Relaxed structures: In2GaP3

In In2GaP3, one In atom in 8 (site 2 of 2) was replaced by Mg, Ge or Pb. All runs used one cell of 24 atoms, in which the atoms and the lattice relaxed.

Mg substituting for In (site 2 of 2) in In2GaP3 (P3m1), 1 in 8, relaxed in PBE (Quantum ESPRESSO):
{"group": "P3m1", "cell": {"a": 8.162, "c": 10.116}, "sites": [["Ga", "1b", "1/3", "2/3", 0.0817], ["Ga", "3d", 0.3295, 0.1648, 0.0838], ["In", "1c", "2/3", "1/3", 0.4142], ["In", "3d", 0.0052, 0.5026, 0.7553], ["In", "3d", 0.1672, 0.3345, 0.4141], ["Mg", "1a", 0, 0, 0.7621], ["P", "1a", 0, 0, 0.0116], ["P", "1b", "1/3", "2/3", 0.3173], ["P", "1c", "2/3", "1/3", 0.6666], ["P", "3d", 0.1631, 0.3262, 0.6646], ["P", "3d", 0.3339, 0.1669, 0.3198], ["P", "3d", 0.5003, 0.0005, 0.0112]]}

Ge substituting for In (site 2 of 2) in In2GaP3 (P3m1), 1 in 8, relaxed in PBE (Quantum ESPRESSO):
{"group": "P3m1", "cell": {"a": 8.212, "c": 10.001}, "sites": [["Ga", "1b", "1/3", "2/3", 0.0873], ["Ga", "3d", 0.3334, 0.1667, 0.0787], ["Ge", "1a", 0, 0, 0.7554], ["In", "1c", "2/3", "1/3", 0.4043], ["In", "3d", 0.165, 0.3299, 0.4133], ["In", "3d", 0.5013, 0.0025, 0.7588], ["P", "1a", 0, 0, 0.9993], ["P", "1b", "1/3", "2/3", 0.3277], ["P", "1c", "2/3", "1/3", 0.6617], ["P", "3d", 0.0011, 0.5006, 0.0146], ["P", "3d", 0.1603, 0.3205, 0.6721], ["P", "3d", 0.3308, 0.1654, 0.3174]]}

Pb substituting for In (site 2 of 2) in In2GaP3 (P3m1), 1 in 8, relaxed in PBE (Quantum ESPRESSO):
{"group": "P3m1", "cell": {"a": 8.276, "c": 10.14}, "sites": [["Ga", "1b", "1/3", "2/3", 0.0807], ["Ga", "3d", 0.336, 0.168, 0.0858], ["In", "1c", "2/3", "1/3", 0.4131], ["In", "3d", 0.1676, 0.3352, 0.4065], ["In", "3d", 0.501, 0.002, 0.7589], ["P", "1a", 0, 0, 0.0262], ["P", "1b", "1/3", "2/3", 0.3156], ["P", "1c", "2/3", "1/3", 0.6668], ["P", "3d", 0.1735, 0.3471, 0.6604], ["P", "3d", 0.3352, 0.1676, 0.3218], ["P", "3d", 0.5001, 0.0002, 0.0134], ["Pb", "1a", 0, 0, 0.7569]]}
